Relaxed structures: HgZn2Se3

In HgZn2Se3, a fraction x of the Zn atoms was replaced by Cd. Every composition used one cell of 12 atoms with 4 of these sites, and the atoms and the lattice relaxed.

HgZn2Se3 (Cc), relaxed in BEEF-vdW (VASP):
{"group": "Cc", "cell": {"a": 7.284, "b": 12.666, "c": 7.263, "beta": 109.1}, "sites": [["Hg", "4a", 0.0007, 0.0876, 0.0006], ["Se", "4a", 0.3599, 0.4051, 0.1047], ["Se", "4a", 0.3629, 0.2369, 0.6296], ["Se", "4a", 0.3962, 0.0815, 0.1318], ["Zn", "4a", 0.4975, 0.2455, 0.9967], ["Zn", "4a", 0.4987, 0.0835, 0.4979]]}

HgZn2Se3 (Cc), relaxed in LDA (SIESTA):
{"group": "Cc", "cell": {"a": 7.088, "b": 12.318, "c": 7.071, "beta": 109.16}, "sites": [["Hg", "4a", 0.0001, 0.0875, 0.0005], ["Se", "4a", 0.3616, 0.4061, 0.1059], ["Se", "4a", 0.3639, 0.2378, 0.6293], ["Se", "4a", 0.3939, 0.0814, 0.1313], ["Zn", "4a", 0.4981, 0.2451, 0.9966], ["Zn", "4a", 0.4984, 0.0831, 0.4977]]}

Hg2Zn3CdSe6 (P1), relaxed in PBEsol (our DFT code):
12
Lattice="3.595 -6.2231 -0.0198 3.594 6.2225 -0.0173 -2.3944 0.0015 6.7869" pbc="T T T"
Hg 3.593 -5.143 0.009
Cd 3.618 -1.025 0.008
Zn 3.596 3.064 -0.002
Se 3.687 2.97 2.467
Se 3.452 -1.015 2.623
Se 0.058 1.152 2.664
Zn 2.401 -3.098 3.389
Zn 2.405 1.076 3.382
Hg 2.414 5.123 3.369
Se 2.532 -3.079 5.842
Se 2.336 1.141 5.827
Se -1.262 -1.161 6.025

Hg2Zn3CdSe6 (P1), relaxed in r2SCAN (our DFT code):
12
Lattice="3.62 -6.2678 -0.0211 3.6186 6.267 -0.0174 -2.412 0.0023 6.8329" pbc="T T T"
Hg 3.617 -5.181 0.007
Cd 3.642 -1.033 0.009
Zn 3.622 3.086 -0.005
Se 3.716 2.985 2.481
Se 3.469 -1.021 2.645
Se 0.061 1.168 2.684
Zn 2.42 -3.119 3.414
Zn 2.42 1.086 3.406
Hg 2.433 5.158 3.386
Se 2.551 -3.1 5.881
Se 2.348 1.152 5.864
Se -1.273 -1.173 6.065

HgZnCdSe3 (Cc), relaxed in HSE06 (our DFT code):
{"group": "Cc", "cell": {"a": 7.341, "b": 12.763, "c": 7.331, "beta": 109.24}, "sites": [["Cd", "4a", 0.4976, 0.2458, 0.9974], ["Hg", "4a", 0.0004, 0.0846, 0.9982], ["Se", "4a", 0.3554, 0.415, 0.1129], ["Se", "4a", 0.3786, 0.2386, 0.6153], ["Se", "4a", 0.3854, 0.0744, 0.1385], ["Zn", "4a", 0.4985, 0.0795, 0.499]]}

HgZnCdSe3 (Cc), relaxed in PBEsol (our DFT code):
{"group": "Cc", "cell": {"a": 7.264, "b": 12.645, "c": 7.253, "beta": 109.15}, "sites": [["Cd", "4a", 0.4972, 0.2453, 0.9976], ["Hg", "4a", 0.0006, 0.0853, 0.9978], ["Se", "4a", 0.3544, 0.4148, 0.1115], ["Se", "4a", 0.3784, 0.2375, 0.6151], ["Se", "4a", 0.3866, 0.0739, 0.1401], ["Zn", "4a", 0.4987, 0.0792, 0.4992]]}

HgZnCdSe3 (Cc), relaxed in BEEF-vdW (VASP):
{"group": "Cc", "cell": {"a": 7.475, "b": 13.025, "c": 7.452, "beta": 108.96}, "sites": [["Cd", "4a", 0.4977, 0.2451, 0.9973], ["Hg", "4a", 0.0007, 0.0854, 0.9976], ["Se", "4a", 0.3529, 0.4142, 0.1101], ["Se", "4a", 0.3779, 0.2364, 0.6152], ["Se", "4a", 0.388, 0.074, 0.1411], ["Zn", "4a", 0.4988, 0.0786, 0.5]]}

HgZnCdSe3 (Cc), relaxed in LDA (SIESTA):
{"group": "Cc", "cell": {"a": 7.25, "b": 12.637, "c": 7.238, "beta": 109.01}, "sites": [["Cd", "4a", 0.4972, 0.2452, 0.9977], ["Hg", "4a", 0.0004, 0.0857, 0.9975], ["Se", "4a", 0.3556, 0.4146, 0.1112], ["Se", "4a", 0.3775, 0.2377, 0.6162], ["Se", "4a", 0.3863, 0.0746, 0.1395], ["Zn", "4a", 0.4989, 0.0792, 0.4993]]}

Hg2ZnCd3Se6 (P1), relaxed in PBEsol (our DFT code):
12
Lattice="3.683 -6.3913 -0.0103 3.6826 6.3911 -0.0094 -2.436 0.0006 6.9614" pbc="T T T"
Hg 3.695 -5.305 -0.004
Zn 3.697 -1.061 -0.006
Cd 3.693 3.183 -0.004
Se 3.699 -1.068 2.453
Se 3.686 3.157 2.619
Se 0.002 1.095 2.652
Cd 2.467 -3.139 3.494
Cd 2.476 1.005 3.495
Hg 2.454 5.318 3.509
Se 2.43 -3.056 6.124
Se 2.409 0.947 6.125
Se -1.077 -1.074 6.168

Hg2ZnCd3Se6 (P1), relaxed in r2SCAN (our DFT code):
12
Lattice="3.7118 -6.4414 -0.0094 3.7114 6.4412 -0.0083 -2.453 0.0007 7.0161" pbc="T T T"
Hg 3.726 -5.347 -0.006
Zn 3.729 -1.069 -0.005
Cd 3.723 3.208 0.001
Se 3.725 -1.077 2.468
Se 3.714 3.181 2.644
Se 0.003 1.105 2.673
Cd 2.485 -3.164 3.522
Cd 2.495 1.011 3.524
Hg 2.469 5.361 3.537
Se 2.453 -3.074 6.174
Se -1.076 -1.084 6.218
Se 2.427 0.951 6.175

HgCd2Se3 (Cc), relaxed in HSE06 (our DFT code):
{"group": "Cc", "cell": {"a": 7.538, "b": 13.056, "c": 7.542, "beta": 109.51}, "sites": [["Cd", "4a", 0.0012, 0.25, 0.5024], ["Cd", "4a", 0.0023, 0.4168, 0.0024], ["Hg", "4a", 0.0012, 0.0836, 0.0022], ["Se", "4a", 0.1249, 0.4165, 0.3766], ["Se", "4a", 0.1269, 0.2509, 0.8766], ["Se", "4a", 0.1275, 0.0839, 0.3785]]}

HgCd2Se3 (Cc), relaxed in PBEsol (our DFT code):
{"group": "Cc", "cell": {"a": 7.469, "b": 12.938, "c": 7.474, "beta": 109.51}, "sites": [["Cd", "4a", 0.4978, 0.083, 0.4977], ["Cd", "4a", 0.4989, 0.2498, 0.9979], ["Hg", "4a", 0.4984, 0.416, 0.4973], ["Se", "4a", 0.3722, 0.4159, 0.1207], ["Se", "4a", 0.373, 0.2486, 0.6239], ["Se", "4a", 0.3756, 0.0835, 0.1238]]}

HgCd2Se3 (Cc), relaxed in BEEF-vdW (VASP):
{"group": "Cc", "cell": {"a": 7.696, "b": 13.331, "c": 7.699, "beta": 109.49}, "sites": [["Cd", "4a", 0.4977, 0.0832, 0.4973], ["Cd", "4a", 0.4989, 0.2495, 0.9977], ["Hg", "4a", 0.4986, 0.4159, 0.4978], ["Se", "4a", 0.3714, 0.4152, 0.1199], ["Se", "4a", 0.3723, 0.2479, 0.6244], ["Se", "4a", 0.377, 0.0833, 0.1242]]}

HgCd2Se3 (Cc), relaxed in LDA (SIESTA):
{"group": "Cc", "cell": {"a": 7.449, "b": 12.898, "c": 7.454, "beta": 109.55}, "sites": [["Cd", "4a", 0.0011, 0.2504, 0.502], ["Cd", "4a", 0.0021, 0.417, 0.0024], ["Hg", "4a", 0.0016, 0.0845, 0.0028], ["Se", "4a", 0.1237, 0.4166, 0.3759], ["Se", "4a", 0.1274, 0.252, 0.8756], ["Se", "4a", 0.1281, 0.0843, 0.3801]]}
